Trigonal Bi5SbTe6 from first principles

The starting structure is that of BiTe (P-3m1), with 1/6 of the Bi replaced by Sb in one ordered arrangement.

Structure relaxed by PBE+D3(BJ) in the program VASP.

Computing times, on virtual CPUs of a shared server
Method | k-points | One run
PBE+D3(BJ) (VASP) | 6×6×1 | 4.6 min on 1 CPU
r2SCAN+rVV10 (VASP) | 6×6×1 | 23 min on 2 CPUs
One run is the wall time to compute the 12-atom cell from scratch, at fixed geometry with those k-points, plus any analysis of its bands, orbitals and charges, which differs between methods.

Method | Formation energy (eV/atom) | Volume per atom (Å³)
PBE+D3(BJ) | −0.175 | 33.20

It has no band gap in PBE+D3(BJ). The tight-binding model GFN1-xTB disagrees on the volume per atom, giving 30.82 Å³.

The crystal is trigonal (P3m1). Its primitive cell in POSCAR format:
Bi5SbTe6
1.0
4.4046 0 0
-2.2023 3.8145 0
0 0 23.7129
Sb Te Bi
1 6 5
Direct
0 0 0.1243
0.3333 0.6667 0.0552
0.6667 0.3333 0.9512
0 0 0.6357
0 0 0.3622
0.6667 0.3333 0.2046
0.3333 0.6667 0.7933
0.3333 0.6667 0.2884
0.6667 0.3333 0.7091
0 0 0.8784
0.6667 0.3333 0.463
0.3333 0.6667 0.5347

Sb has 6 Te at 3.02 to 3.18 Å.